Relaxed structures: PdPtGe

One point defect at a time was put into PdPtGe: Ge vacancy; Pd vacancy; Pt interstitial. The perfect cell has 36 atoms. Its lattice was held, and the atoms relaxed.

A neutral Ge vacancy in PdPtGe (P63mc), 36-atom cell, relaxed in r2SCAN:
{"group": "P31m", "cell": {"a": 7.084, "c": 13.238}, "sites": [["Ge", "1a", 0, 0, 0.4289], ["Ge", "2b", "1/3", "2/3", 0.4272], ["Ge", "2b", "1/3", "2/3", 0.9269], ["Ge", "3c", 0, 0.3309, 0.1715], ["Ge", "3c", 0, 0.3357, 0.6833], ["Pd", "3c", 0, 0.6648, 0.2467], ["Pd", "3c", 0, 0.6664, 0.4997], ["Pd", "3c", 0, 0.6732, 0.754], ["Pd", "3c", 0, 0.6838, 0.9957], ["Pt", "1a", 0, 0, 0.1157], ["Pt", "1a", 0, 0, 0.6215], ["Pt", "2b", "1/3", "2/3", 0.1161], ["Pt", "2b", "1/3", "2/3", 0.62], ["Pt", "3c", 0, 0.3322, 0.3659], ["Pt", "3c", 0, 0.3374, 0.8726]]}

A neutral Ge vacancy in PdPtGe (P63mc), 36-atom cell, relaxed in PBEsol:
{"group": "P31m", "cell": {"a": 7.084, "c": 12.954}, "sites": [["Ge", "1a", 0, 0, 0.427], ["Ge", "2b", "1/3", "2/3", 0.4253], ["Ge", "2b", "1/3", "2/3", 0.9235], ["Ge", "3c", 0, 0.33, 0.1686], ["Ge", "3c", 0, 0.3346, 0.6823], ["Pd", "3c", 0, 0.6653, 0.2466], ["Pd", "3c", 0, 0.6665, 0.5003], ["Pd", "3c", 0, 0.6703, 0.7551], ["Pd", "3c", 0, 0.6777, 0.9974], ["Pt", "1a", 0, 0, 0.1131], ["Pt", "1a", 0, 0, 0.623], ["Pt", "2b", "1/3", "2/3", 0.1175], ["Pt", "2b", "1/3", "2/3", 0.6212], ["Pt", "3c", 0, 0.3315, 0.8753], ["Pt", "3c", 0, 0.3324, 0.3664]]}

A neutral Pd vacancy in PdPtGe (P63mc), 36-atom cell, relaxed in r2SCAN:
{"group": "P31m", "cell": {"a": 7.084, "c": 13.238}, "sites": [["Ge", "3c", 0, 0.3168, 0.4301], ["Ge", "3c", 0, 0.3359, 0.9263], ["Ge", "3c", 0, 0.6669, 0.1784], ["Ge", "3c", 0, 0.6707, 0.6742], ["Pd", "1a", 0, 0, 0.2561], ["Pd", "1a", 0, 0, 0.7457], ["Pd", "1a", 0, 0, 0.9981], ["Pd", "2b", "1/3", "2/3", 0.2484], ["Pd", "2b", "1/3", "2/3", 0.4984], ["Pd", "2b", "1/3", "2/3", 0.7496], ["Pd", "2b", "1/3", "2/3", 0.9994], ["Pt", "3c", 0, 0.3305, 0.1185], ["Pt", "3c", 0, 0.3377, 0.6183], ["Pt", "3c", 0, 0.6583, 0.3696], ["Pt", "3c", 0, 0.6693, 0.8671]]}

A neutral Pd vacancy in PdPtGe (P63mc), 36-atom cell, relaxed in PBEsol:
{"group": "P31m", "cell": {"a": 7.084, "c": 12.954}, "sites": [["Ge", "3c", 0, 0.3138, 0.4284], ["Ge", "3c", 0, 0.3362, 0.9243], ["Ge", "3c", 0, 0.6663, 0.1763], ["Ge", "3c", 0, 0.6713, 0.6723], ["Pd", "1a", 0, 0, 0.2576], ["Pd", "1a", 0, 0, 0.7464], ["Pd", "1a", 0, 0, 0.9988], ["Pd", "2b", "1/3", "2/3", 0.0001], ["Pd", "2b", "1/3", "2/3", 0.2485], ["Pd", "2b", "1/3", "2/3", 0.4996], ["Pd", "2b", "1/3", "2/3", 0.7508], ["Pt", "3c", 0, 0.3299, 0.1196], ["Pt", "3c", 0, 0.3385, 0.6199], ["Pt", "3c", 0, 0.6549, 0.3704], ["Pt", "3c", 0, 0.6697, 0.8683]]}

A neutral Pt interstitial in PdPtGe (P63mc), 36-atom cell, relaxed in r2SCAN:
{"group": "P31m", "cell": {"a": 7.084, "c": 13.238}, "sites": [["Ge", "1a", 0, 0, 0.4014], ["Ge", "1a", 0, 0, 0.9568], ["Ge", "2b", "1/3", "2/3", 0.425], ["Ge", "2b", "1/3", "2/3", 0.9285], ["Ge", "3c", 0, 0.3168, 0.671], ["Ge", "3c", 0, 0.3395, 0.1779], ["Pd", "3c", 0, 0.6324, 0.7467], ["Pd", "3c", 0, 0.6614, 0.007], ["Pd", "3c", 0, 0.6616, 0.4922], ["Pd", "3c", 0, 0.6685, 0.2518], ["Pt", "1a", 0, 0, 0.1343], ["Pt", "1a", 0, 0, 0.5842], ["Pt", "1a", 0, 0, 0.7807], ["Pt", "2b", "1/3", "2/3", 0.1217], ["Pt", "2b", "1/3", "2/3", 0.6139], ["Pt", "3c", 0, 0.3355, 0.8783], ["Pt", "3c", 0, 0.3367, 0.3671]]}

A neutral Pt interstitial in PdPtGe (P63mc), 36-atom cell, relaxed in PBEsol:
{"group": "P31m", "cell": {"a": 7.084, "c": 12.954}, "sites": [["Ge", "1a", 0, 0, 0.3888], ["Ge", "1a", 0, 0, 0.9569], ["Ge", "2b", "1/3", "2/3", 0.4245], ["Ge", "2b", "1/3", "2/3", 0.9244], ["Ge", "3c", 0, 0.3146, 0.6683], ["Ge", "3c", 0, 0.3407, 0.1755], ["Pd", "3c", 0, 0.6298, 0.7519], ["Pd", "3c", 0, 0.6582, 0.4939], ["Pd", "3c", 0, 0.6604, 0.0079], ["Pd", "3c", 0, 0.6683, 0.253], ["Pt", "1a", 0, 0, 0.1383], ["Pt", "1a", 0, 0, 0.5754], ["Pt", "1a", 0, 0, 0.7748], ["Pt", "2b", "1/3", "2/3", 0.1222], ["Pt", "2b", "1/3", "2/3", 0.6178], ["Pt", "3c", 0, 0.33, 0.8802], ["Pt", "3c", 0, 0.3374, 0.369]]}
